Relaxed structures: CsPbCl2I

In CsPbCl2I, every Cl atom was replaced by F or Br. Each began in the structure of CsPbCl2I, and the atoms and the lattice relaxed within its symmetry.

CsPbBr2I (Pmmm), held on the lattice of CsPbCl2I, relaxed in PBE (VASP):
{"group": "Pmmm", "cell": {"a": 4.625, "b": 5.623, "c": 16.374}, "sites": [["Br", "2q", 0, 0, 0.1214], ["Br", "2t", 0.5, 0.5, 0.1891], ["Cs", "1e", 0, 0.5, 0], ["Cs", "1h", 0.5, 0.5, 0.5], ["I", "2q", 0, 0, 0.3829], ["Pb", "2s", 0.5, 0, 0.2369]]}
